Relaxed structures: Mg3Cd4S6Se

In Mg3Cd4S6Se, one S atom in 12 (site 2 of 6) was replaced by Cl, As or Bi. All runs used one cell of 28 atoms, in which the atoms and the lattice relaxed.

Mg3Cd4S6Se (Cm), relaxed in r2SCAN:
{"group": "Cm", "cell": {"a": 13.635, "b": 4.12, "c": 12.324, "beta": 95.62}, "sites": [["Cd", "2a", 0.0033, 0, 0.9826], ["Cd", "2a", 0.0715, 0.5, 0.2957], ["Cd", "2a", 0.1443, 0, 0.5789], ["Cd", "2a", 0.2793, 0, 0.1445], ["Mg", "2a", 0.2187, 0.5, 0.8556], ["Mg", "2a", 0.3551, 0.5, 0.4332], ["Mg", "2a", 0.4273, 0, 0.709], ["S", "2a", 0.03, 0, 0.4027], ["S", "2a", 0.1049, 0.5, 0.6885], ["S", "2a", 0.1858, 0, 0.9551], ["S", "2a", 0.2513, 0.5, 0.2589], ["S", "2a", 0.3233, 0, 0.5343], ["S", "2a", 0.3892, 0.5, 0.8064], ["Se", "2a", 0.4663, 0, 0.1045]]}

Cl substituting for S (site 2 of 6) in Mg3Cd4S6Se (Cm), 1 in 12, relaxed in r2SCAN:
28
Lattice="-6.8867 2.0696 -0.0091 0.011 8.3151 0.0051 1.2285 -4.1634 -12.3115" pbc="T T T"
Cd 1.158 -0.005 -12.079
Cd 1.147 4.148 -12.092
S -1.383 -0.004 -11.764
S -1.391 4.145 -11.769
Mg -1.953 -2.086 -10.588
Mg -1.961 2.069 -10.571
S -4.346 2.064 -9.891
S -4.32 6.226 -9.926
Mg -5.071 -0.031 -8.883
Mg -4.996 4.166 -8.769
S -0.6 -2.126 -8.515
S -0.571 2.126 -8.531
Cd -0.933 0.013 -7.212
Cd -1.262 4.14 -7.108
Cl -3.934 -0.01 -6.573
S -3.799 4.144 -6.601
Mg -4.41 6.109 -5.258
Mg -4.401 2.188 -5.239
S 0.081 -0.01 -4.911
S 0.077 4.155 -4.949
Cd -0.617 2.091 -3.59
Cd -0.616 6.211 -3.59
S -3.133 2.066 -3.189
S -3.138 6.239 -3.204
Cd -3.682 4.156 -1.782
Cd -3.693 8.306 -1.781
Se -6.286 4.15 -1.254
Se -6.292 8.301 -1.255

Cl substituting for S (site 2 of 6) in Mg3Cd4S6Se (Cm), 1 in 12, relaxed in PBEsol (doubtful: it relaxed to a cell whose proportions differ from the given one's by over 8%):
28
Lattice="-6.8409 2.0603 -0.0138 0.0127 8.2835 0.0056 1.2108 -4.1481 -12.2142" pbc="T T T"
Cd 1.149 -0.008 -11.999
Cd 1.14 4.133 -12.014
S -1.367 -0.005 -11.689
S -1.372 4.128 -11.688
Mg -1.952 -2.078 -10.518
Mg -1.963 2.058 -10.502
S -4.317 6.199 -9.867
S -4.344 2.056 -9.831
Mg -5.059 -0.033 -8.814
Mg -4.987 4.149 -8.704
S -0.631 -2.118 -8.427
S -0.604 2.116 -8.444
Cd -0.915 0.011 -7.152
Cd -1.267 4.123 -7.043
S -3.774 4.127 -6.55
Cl -3.871 -0.01 -6.528
Mg -4.375 2.172 -5.194
Mg -4.378 6.091 -5.213
S 0.058 -0.014 -4.861
S 0.06 4.143 -4.903
Cd -0.611 2.086 -3.567
Cd -0.614 6.184 -3.557
S -3.109 6.216 -3.156
S -3.101 2.057 -3.145
Cd -3.651 4.138 -1.775
Cd -3.657 8.276 -1.768
Se -6.234 4.133 -1.257
Se -6.236 8.268 -1.253

As substituting for S (site 2 of 6) in Mg3Cd4S6Se (Cm), 1 in 12, spin-polarized, relaxed in r2SCAN:
28
Lattice="-6.8734 2.0307 0.0265 0.0533 8.2993 0.0908 1.2317 -4.2761 -12.2624" pbc="T T T"
Cd 1.197 -0.15 -11.968
Cd 1.193 3.983 -12.018
S -1.33 -0.116 -11.645
S -1.33 3.996 -11.641
Mg -1.924 -2.224 -10.507
Mg -1.897 1.934 -10.404
S -4.268 5.991 -9.866
S -4.294 1.85 -9.778
Mg -5.029 -0.304 -8.76
Mg -4.93 3.959 -8.638
S -0.562 -2.195 -8.467
S -0.485 2.01 -8.408
Cd -1.176 -0.084 -7.1
Cd -1.235 4.047 -7.052
As -3.68 0.03 -6.48
S -3.74 4.082 -6.497
Mg -4.437 6.065 -5.257
Mg -4.343 2.126 -5.137
S 0.106 -0.001 -4.865
S 0.043 4.098 -4.851
Cd -0.656 2.024 -3.551
Cd -0.614 6.201 -3.576
S -3.135 6.239 -3.153
S -3.127 2.104 -3.022
Cd -3.648 4.201 -1.683
Cd -3.665 8.27 -1.68
Se -6.255 4.112 -1.202
Se -6.267 8.21 -1.197

As substituting for S (site 2 of 6) in Mg3Cd4S6Se (Cm), 1 in 12, spin-polarized, relaxed in PBEsol (doubtful: it relaxed to a cell whose proportions differ from the given one's by over 8%):
28
Lattice="-6.839 2.0174 0.0263 0.0542 8.2488 0.0952 1.2227 -4.2573 -12.1721" pbc="T T T"
Cd 1.196 -0.159 -11.89
Cd 1.193 3.95 -11.939
S -1.306 -0.121 -11.571
S -1.304 3.962 -11.563
Mg -1.916 -2.218 -10.437
Mg -1.887 1.914 -10.325
S -4.256 5.938 -9.808
S -4.282 1.826 -9.719
Mg -5.015 -0.318 -8.689
Mg -4.913 3.92 -8.57
S -0.579 -2.177 -8.388
S -0.495 1.999 -8.321
Cd -1.188 -0.084 -7.042
Cd -1.229 4.027 -6.99
As -3.672 0.027 -6.442
S -3.709 4.054 -6.445
Mg -4.415 6.035 -5.208
Mg -4.332 2.107 -5.089
S 0.082 -0.004 -4.826
S 0.029 4.072 -4.803
Cd -0.658 2.01 -3.524
Cd -0.611 6.161 -3.542
S -3.106 6.201 -3.109
S -3.104 2.089 -2.983
Cd -3.625 4.174 -1.667
Cd -3.635 8.217 -1.661
Se -6.213 4.085 -1.203
Se -6.219 8.158 -1.192

Bi substituting for S (site 2 of 6) in Mg3Cd4S6Se (Cm), 1 in 12, spin-polarized, relaxed in r2SCAN:
28
Lattice="-6.9152 2.0494 0.0328 0.0463 8.3519 0.0933 1.2545 -4.3108 -12.362" pbc="T T T"
Cd 1.196 3.976 -12.17
Cd 1.212 -0.132 -12.09
S -1.312 -0.114 -11.691
S -1.323 3.999 -11.75
Mg -1.908 -2.262 -10.619
Mg -1.887 1.951 -10.471
S -4.268 5.982 -10.034
S -4.309 1.881 -9.897
Mg -5.065 -0.342 -9.014
Mg -4.92 3.997 -8.719
S -0.532 -2.261 -8.587
S -0.43 2.062 -8.497
Cd -0.974 -0.101 -7.227
Cd -1.228 4.068 -7.101
Bi -3.673 0.054 -6.539
S -3.759 4.115 -6.538
Mg -4.538 5.999 -5.193
Mg -4.389 2.273 -5.025
S 0.105 0.028 -4.858
S -0.021 4.105 -4.86
Cd -0.653 6.25 -3.627
Cd -0.718 2.035 -3.543
S -3.175 6.251 -3.129
S -3.165 2.147 -2.932
Cd -3.717 8.305 -1.68
Cd -3.688 4.253 -1.6
Se -6.314 4.152 -1.195
Se -6.329 8.259 -1.246

Bi substituting for S (site 2 of 6) in Mg3Cd4S6Se (Cm), 1 in 12, spin-polarized, relaxed in PBEsol (doubtful):
28
Lattice="-6.8747 2.0281 0.033 0.0196 8.1769 0.0188 1.2924 -4.1134 -12.4503" pbc="T T T"
Cd 1.243 0.02 -12.283
Cd 1.22 4.009 -12.335
S -1.267 4.037 -11.906
S -1.242 -0.01 -11.809
Mg -1.874 -2.097 -10.675
Mg -1.847 2.034 -10.591
S -4.26 6.005 -10.198
S -4.275 2.052 -10.113
Mg -5.037 -0.1 -9.184
Mg -4.883 4.07 -8.804
S -0.531 -2.118 -8.626
S -0.433 2.111 -8.578
Cd -0.995 0.006 -7.289
Cd -1.195 4.078 -7.173
Bi -3.709 -0.013 -6.703
S -3.709 4.073 -6.603
Mg -4.364 2.206 -5.075
Mg -4.472 5.928 -5.121
S 0.085 0.042 -4.95
S -0.019 4.033 -4.938
Cd -0.653 6.147 -3.714
Cd -0.701 2.011 -3.589
S -3.112 6.086 -3.091
S -3.13 2.081 -2.988
Cd -3.682 8.137 -1.721
Cd -3.662 4.12 -1.597
Se -6.28 8.141 -1.364
Se -6.273 4.084 -1.259
